Relaxed structures: NbPd

In NbPd, every Pd atom was replaced by Ni, Cu, Ag or Au. Each began in the structure of NbPd, and the atoms and the lattice relaxed within its symmetry.

NbPd (P4/mmm), relaxed in PBEsol (VASP):
{"group": "P4/mmm", "cell": {"a": 2.777, "c": 4.073}, "sites": [["Nb", "1a", 0, 0, 0], ["Pd", "1d", 0.5, 0.5, 0.5]]}

NbPd (P4/mmm), relaxed in AM05 (VASP):
{"group": "P4/mmm", "cell": {"a": 2.773, "c": 4.069}, "sites": [["Nb", "1a", 0, 0, 0], ["Pd", "1d", 0.5, 0.5, 0.5]]}

NbPd (P4/mmm), relaxed in r2SCAN-L (VASP):
{"group": "P4/mmm", "cell": {"a": 2.81, "c": 4.13}, "sites": [["Nb", "1a", 0, 0, 0], ["Pd", "1d", 0.5, 0.5, 0.5]]}

NbPd (P4/mmm), relaxed in LAK (VASP):
{"group": "P4/mmm", "cell": {"a": 2.845, "c": 4.199}, "sites": [["Nb", "1a", 0, 0, 0], ["Pd", "1d", 0.5, 0.5, 0.5]]}

NbPd (P4/mmm), relaxed in HSE06 (VASP):
{"group": "P4/mmm", "cell": {"a": 2.783, "c": 4.108}, "sites": [["Nb", "1a", 0, 0, 0], ["Pd", "1d", 0.5, 0.5, 0.5]]}

NbPd (P4/mmm), relaxed in LDA (SIESTA):
{"group": "P4/mmm", "cell": {"a": 2.763, "c": 4.041}, "sites": [["Nb", "1a", 0, 0, 0], ["Pd", "1d", 0.5, 0.5, 0.5]]}

NbNi (P4/mmm), relaxed in AM05 (VASP):
{"group": "P4/mmm", "cell": {"a": 2.699, "c": 3.765}, "sites": [["Nb", "1a", 0, 0, 0], ["Ni", "1d", 0.5, 0.5, 0.5]]}

NbNi (P4/mmm), relaxed in r2SCAN-L (VASP):
{"group": "P4/mmm", "cell": {"a": 2.731, "c": 3.81}, "sites": [["Nb", "1a", 0, 0, 0], ["Ni", "1d", 0.5, 0.5, 0.5]]}

NbNi (P4/mmm), relaxed in LAK (VASP):
{"group": "P4/mmm", "cell": {"a": 2.757, "c": 3.871}, "sites": [["Nb", "1a", 0, 0, 0], ["Ni", "1d", 0.5, 0.5, 0.5]]}

NbCu (P4/mmm), relaxed in r2SCAN (VASP):
{"group": "P4/mmm", "cell": {"a": 2.748, "c": 3.911}, "sites": [["Cu", "1d", 0.5, 0.5, 0.5], ["Nb", "1a", 0, 0, 0]]}

NbCu (P4/mmm), relaxed in PBEsol (GPAW):
{"group": "P4/mmm", "cell": {"a": 2.73, "c": 3.886}, "sites": [["Cu", "1d", 0.5, 0.5, 0.5], ["Nb", "1a", 0, 0, 0]]}

NbCu (P4/mmm), relaxed in AM05 (VASP):
{"group": "P4/mmm", "cell": {"a": 2.725, "c": 3.883}, "sites": [["Cu", "1d", 0.5, 0.5, 0.5], ["Nb", "1a", 0, 0, 0]]}

NbCu (P4/mmm), relaxed in r2SCAN-L (VASP):
{"group": "P4/mmm", "cell": {"a": 2.763, "c": 3.927}, "sites": [["Cu", "1d", 0.5, 0.5, 0.5], ["Nb", "1a", 0, 0, 0]]}

NbCu (P4/mmm), relaxed in LAK (VASP):
{"group": "P4/mmm", "cell": {"a": 2.804, "c": 3.964}, "sites": [["Cu", "1d", 0.5, 0.5, 0.5], ["Nb", "1a", 0, 0, 0]]}

NbAg (P4/mmm), relaxed in r2SCAN (VASP):
{"group": "P4/mmm", "cell": {"a": 2.758, "c": 4.547}, "sites": [["Ag", "1d", 0.5, 0.5, 0.5], ["Nb", "1a", 0, 0, 0]]}

NbAg (P4/mmm), relaxed in AM05 (VASP):
{"group": "P4/mmm", "cell": {"a": 2.735, "c": 4.474}, "sites": [["Ag", "1d", 0.5, 0.5, 0.5], ["Nb", "1a", 0, 0, 0]]}

NbAg (P4/mmm), relaxed in r2SCAN-L (VASP):
{"group": "P4/mmm", "cell": {"a": 2.769, "c": 4.579}, "sites": [["Ag", "1d", 0.5, 0.5, 0.5], ["Nb", "1a", 0, 0, 0]]}

NbAg (P4/mmm), relaxed in LAK (VASP):
{"group": "P4/mmm", "cell": {"a": 2.8, "c": 4.742}, "sites": [["Ag", "1d", 0.5, 0.5, 0.5], ["Nb", "1a", 0, 0, 0]]}

NbAg (P4/mmm), relaxed in LDA (SIESTA):
{"group": "P4/mmm", "cell": {"a": 2.729, "c": 4.417}, "sites": [["Ag", "1d", 0.5, 0.5, 0.5], ["Nb", "1a", 0, 0, 0]]}

NbAu (P4/mmm), relaxed in AM05 (VASP):
{"group": "P4/mmm", "cell": {"a": 2.834, "c": 4.19}, "sites": [["Au", "1d", 0.5, 0.5, 0.5], ["Nb", "1a", 0, 0, 0]]}

NbAu (P4/mmm), relaxed in r2SCAN-L (VASP):
{"group": "P4/mmm", "cell": {"a": 2.889, "c": 4.225}, "sites": [["Au", "1d", 0.5, 0.5, 0.5], ["Nb", "1a", 0, 0, 0]]}

NbAu (P4/mmm), relaxed in LAK (VASP):
{"group": "P4/mmm", "cell": {"a": 2.933, "c": 4.231}, "sites": [["Au", "1d", 0.5, 0.5, 0.5], ["Nb", "1a", 0, 0, 0]]}

NbAu (P4/mmm), relaxed in HSE06 (VASP):
{"group": "P4/mmm", "cell": {"a": 2.866, "c": 4.186}, "sites": [["Au", "1d", 0.5, 0.5, 0.5], ["Nb", "1a", 0, 0, 0]]}

NbAu (P4/mmm), relaxed in LDA (SIESTA):
{"group": "P4/mmm", "cell": {"a": 2.828, "c": 4.152}, "sites": [["Au", "1d", 0.5, 0.5, 0.5], ["Nb", "1a", 0, 0, 0]]}

NbNi (P4/mmm), held on the lattice of NbPd, spin-polarized, relaxed in r2SCAN (VASP):
{"group": "P4/mmm", "cell": {"a": 2.797, "c": 4.113}, "sites": [["Nb", "1a", 0, 0, 0], ["Ni", "1d", 0.5, 0.5, 0.5]]}

NbNi (P4/mmm), held on the lattice of NbPd, spin-polarized, relaxed in PBEsol (GPAW):
{"group": "P4/mmm", "cell": {"a": 2.778, "c": 4.073}, "sites": [["Nb", "1a", 0, 0, 0], ["Ni", "1d", 0.5, 0.5, 0.5]]}

NbNi (P4/mmm), held on the lattice of NbPd, spin-polarized, relaxed in AM05 (VASP):
{"group": "P4/mmm", "cell": {"a": 2.773, "c": 4.069}, "sites": [["Nb", "1a", 0, 0, 0], ["Ni", "1d", 0.5, 0.5, 0.5]]}

NbNi (P4/mmm), held on the lattice of NbPd, spin-polarized, relaxed in r2SCAN-L (VASP):
{"group": "P4/mmm", "cell": {"a": 2.81, "c": 4.131}, "sites": [["Nb", "1a", 0, 0, 0], ["Ni", "1d", 0.5, 0.5, 0.5]]}

NbNi (P4/mmm), held on the lattice of NbPd, spin-polarized, relaxed in LAK (VASP):
{"group": "P4/mmm", "cell": {"a": 2.845, "c": 4.199}, "sites": [["Nb", "1a", 0, 0, 0], ["Ni", "1d", 0.5, 0.5, 0.5]]}

NbNi (P4/mmm), held on the lattice of NbPd, spin-polarized, relaxed in LDA (SIESTA):
{"group": "P4/mmm", "cell": {"a": 2.763, "c": 4.041}, "sites": [["Nb", "1a", 0, 0, 0], ["Ni", "1d", 0.5, 0.5, 0.5]]}
